Orthorhombic Mn2NiAu3 from first principles

Mn2NiAu3 was modelled from Mn2PdAu3 (Cmmm) by replacing Pd by Ni.

Structure relaxed by PBEsol in the program VASP. Relaxed separately: the machine-learned potential PET-OMat-S.

Computing times, on virtual CPUs of a shared Intel Xeon server
Method | k-points | One run
PBEsol (VASP) | 8×8×4 | not given
PET-OMat-S | n/a | under 1 s on 1 CPU
PBEsol+DMFT (w2dynamics) | 10×10×10 | 13 min on 8 CPUs
One run is the wall time to compute the 12-atom cell from scratch, at fixed geometry with those k-points, plus any analysis of its bands, orbitals and charges, which differs between methods. DMFT's k-points and times are for primitive cells, which can have fewer atoms, and one run covers its bands and all the iterations of its loop.

The formation energy's elemental references include antiferromagnetic fcc Mn. The density of states is a broadened average over interpolated bands, and can be 20% or more from the value at the Fermi level itself. Bulk Mn2NiAu3 was computed with one antiparallel order, which can lower its symmetry. At its relaxed geometry under PBEsol, the parallel order ends about 60 meV per magnetic atom higher, and no other order was tried.

data_Mn2NiAu3
_symmetry_space_group_name_H-M 'Cmmm'
_symmetry_Int_Tables_number 65
_cell_length_a 3.929
_cell_length_b 11.921
_cell_length_c 3.788
_cell_angle_alpha 90
_cell_angle_beta 90
_cell_angle_gamma 90
loop_
_atom_site_label
_atom_site_fract_x
_atom_site_fract_y
_atom_site_fract_z
Mn1 0 0.3355 0
Ni1 0 0 0
Au1 0 0.5 0.5
Au2 0 0.1647 0.5

At 0 K, PET-OMat-S finds no imaginary vibration in a supercell of 48 atoms.

Formation energy (eV/atom): PBEsol gives 0.008, PET-OMat-S gives −0.055
Volume per atom (Å³): PBEsol gives 14.79, PET-OMat-S gives 15.63
Bulk modulus (GPa): PET-OMat-S gives 135
Density of states within 0.4 eV of E_F (states/eV per atom): PBEsol gives 0.60

It has no band gap in PBEsol, and the states at the Fermi level are mainly Mn d, Au d and Ni d. Dynamical mean-field theory (PBEsol+DMFT in w2dynamics; U = 6 eV and J = 0.76 eV on Mn d; U = 8.5 eV and J = 0.93 eV on Ni d) describes the paramagnet at 600 K. Such results depend on U and J. The paramagnet is a metal whose carriers scatter strongly off the large moments of Mn, so no mass enhancement is given. It has unscreened d moments of up to 3.8 μB.